Computed properties of SnWS3Se (R3m)

SnWS3Se was built from TiMoS3Se (R3m; itself made from MoS2 by substitution) by replacing Mo by W, then replacing Ti by Sn.

How was it computed?
Our DFT code relaxed the cell in r2SCAN+D3(BJ), with our DFT code's soft PAW datasets, plane waves to 500 eV, Gaussian smearing of 0.1 eV. That geometry also served for the hybrid HISS (our DFT code). A copy was also relaxed with the hybrid HSE06+D3(BJ) (our DFT code) and rVV10 (our DFT code).

Computing times, on virtual CPUs of a shared AMD EPYC server
Method | k-points | One run
r2SCAN+D3(BJ) (our DFT code) | 12×12×12 | 2.5 min on 1 CPU
r2SCAN+D3(BJ) (VASP) | 12×12×12 | not given
rVV10 (our DFT code) | 12×12×12 | 87 s on 1 CPU
SCAN+rVV10 (VASP) | 12×12×12 | not given
r2SCAN (our DFT code) | 12×12×12 | 76 s on 1 CPU
HISS (our DFT code) | 10×10×10 | 66 s on 12 CPUs
HSE06+D3(BJ) (our DFT code) | 10×10×10 | 65 s on 12 CPUs
One run is the wall time to compute the 6-atom cell from scratch, at fixed geometry with those k-points, plus any analysis of its bands, orbitals and charges, which differs between methods.

Spin-orbit coupling is left out of the properties listed below, though the crystal holds W. The formation energy's elemental references include the S8 molecule. HSE06+D3(BJ) (our DFT code): In tests on layered crystals, this functional made a layer's own lattice about 1% too small, and put the layers about 3% too close. HISS is a doubly range-separated hybrid on PBE, with exact exchange only at middle range. The density of states is a broadened average over interpolated bands, and can be 20% or more from the value at the Fermi level itself.

What does the calculation predict?
Property | r2SCAN+D3(BJ) | HSE06+D3(BJ) | rVV10 | HISS
Band gap (eV) | 0.02 | 0.40 | 0.00 | 0.46
Formation energy (eV/atom) | −0.464 | −0.473 | −0.371 | n/a
Volume per atom (Å³) | 20.87 | 19.52 | 21.59 | n/a
Density of states at E_F (states/eV per atom) | n/a | n/a | 0.13 | n/a

Where are the atoms?
The crystal is trigonal (R3m). Its primitive cell in POSCAR format:
SnWS3Se
1.0
1.7014 2.9469 0
-1.7014 2.9469 0
0 -1.9646 12.4898
S Sn Se W
3 1 1 1
Direct
0.2914 0.2914 0.8741
0.7914 0.7914 0.3742
0.878 0.878 0.6339
0.5015 0.5015 0.5045
0.3744 0.3744 0.1233
0.9973 0.9973 0.992